Relaxed structures: Mg3V2O8

In Mg3V2O8, one Mg atom in 6 (site 1 of 2) was replaced by Ge, As or Pt. All runs used one cell of 26 atoms, in which the atoms and the lattice relaxed.

Ge substituting for Mg (site 1 of 2) in Mg3V2O8 (Cmce), 1 in 6, relaxed in PBEsol:
{"group": "C2/m", "cell": {"a": 11.432, "b": 6.12, "c": 8.395, "beta": 90.4}, "sites": [["Ge", "2a", 0, 0, 0], ["Mg", "2d", 0, 0.5, 0.5], ["Mg", "8j", 0.1362, 0.2524, 0.2517], ["O", "4i", 0.0014, 0, 0.2563], ["O", "4i", 0.0023, 0.5, 0.2542], ["O", "4i", 0.2479, 0, 0.7249], ["O", "4i", 0.2494, 0, 0.2261], ["O", "8j", 0.1185, 0.229, 0.4991], ["O", "8j", 0.1209, 0.2774, 0], ["V", "4i", 0.1216, 0, 0.6132], ["V", "4i", 0.1226, 0.5, 0.8785]]}

Ge substituting for Mg (site 1 of 2) in Mg3V2O8 (Cmce), 1 in 6, relaxed in HISS:
{"group": "C2/m", "cell": {"a": 11.378, "b": 6.129, "c": 8.372, "beta": 90.43}, "sites": [["Ge", "2a", 0, 0, 0], ["Mg", "2d", 0, 0.5, 0.5], ["Mg", "8j", 0.1354, 0.253, 0.2525], ["O", "4i", 0.0003, 0.5, 0.2543], ["O", "4i", 0.001, 0, 0.7405], ["O", "4i", 0.2478, 0, 0.2228], ["O", "4i", 0.2486, 0, 0.7214], ["O", "8j", 0.1185, 0.2256, 0.4996], ["O", "8j", 0.1214, 0.2838, 0.999], ["V", "4i", 0.1228, 0, 0.6119], ["V", "4i", 0.124, 0.5, 0.8785]]}

As substituting for Mg (site 1 of 2) in Mg3V2O8 (Cmce), 1 in 6, spin-polarized, relaxed in PBEsol:
26
Lattice="-6.1291 0.0004 -0.0015 -3.0649 5.7362 -0.018 -0.002 0.0249 -8.3793" pbc="T T T"
As -0.249 0.033 -8.373
O -4.346 1.465 -8.363
O -7.414 4.335 -8.388
O -1.581 1.347 -8.337
V -6.115 4.356 -7.34
O -6.109 2.888 -6.449
O -0.091 0.047 -6.254
Mg -4.599 1.554 -6.283
O -3.095 0.067 -6.222
Mg -1.561 1.63 -6.22
O -3.094 2.921 -6.066
V -3.109 4.366 -5.148
Mg -3.099 0.015 -4.176
O -4.78 1.355 -4.183
O -1.443 1.378 -4.172
O -7.845 4.417 -4.178
O -4.508 4.393 -4.188
V -6.173 1.401 -3.215
O -6.159 2.845 -2.297
Mg -4.626 4.134 -2.146
Mg -7.663 4.211 -2.084
O -6.163 5.703 -2.145
O -3.159 5.719 -2.092
O -3.044 2.879 -1.924
V -3.048 1.412 -1.032
O -4.64 4.427 -0.037

Pt substituting for Mg (site 1 of 2) in Mg3V2O8 (Cmce), 1 in 6, relaxed in PBEsol:
{"group": "C2/m", "cell": {"a": 11.513, "b": 6.164, "c": 8.234, "beta": 90.66}, "sites": [["Mg", "2d", 0, 0.5, 0.5], ["Mg", "8j", 0.1359, 0.2506, 0.2473], ["O", "4i", 0.0012, 0, 0.2423], ["O", "4i", 0.0057, 0.5, 0.257], ["O", "4i", 0.2493, 0, 0.2325], ["O", "4i", 0.2497, 0, 0.7244], ["O", "8j", 0.1165, 0.2242, 0.5005], ["O", "8j", 0.12, 0.2781, 0.9966], ["Pt", "2a", 0, 0, 0], ["V", "4i", 0.1222, 0, 0.619], ["V", "4i", 0.1226, 0.5, 0.8735]]}

Pt substituting for Mg (site 1 of 2) in Mg3V2O8 (Cmce), 1 in 6, relaxed in HISS:
{"group": "C2/m", "cell": {"a": 11.444, "b": 6.213, "c": 8.188, "beta": 90.51}, "sites": [["Mg", "2d", 0, 0.5, 0.5], ["Mg", "8j", 0.1354, 0.2507, 0.2479], ["O", "4i", 0.0009, 0, 0.7562], ["O", "4i", 0.0029, 0.5, 0.2568], ["O", "4i", 0.2483, 0, 0.2302], ["O", "4i", 0.2495, 0.5, 0.2803], ["O", "8j", 0.1163, 0.2198, 0.5016], ["O", "8j", 0.1224, 0.2877, 0.9966], ["Pt", "2a", 0, 0, 0], ["V", "4i", 0.123, 0, 0.6177], ["V", "4i", 0.124, 0.5, 0.8744]]}
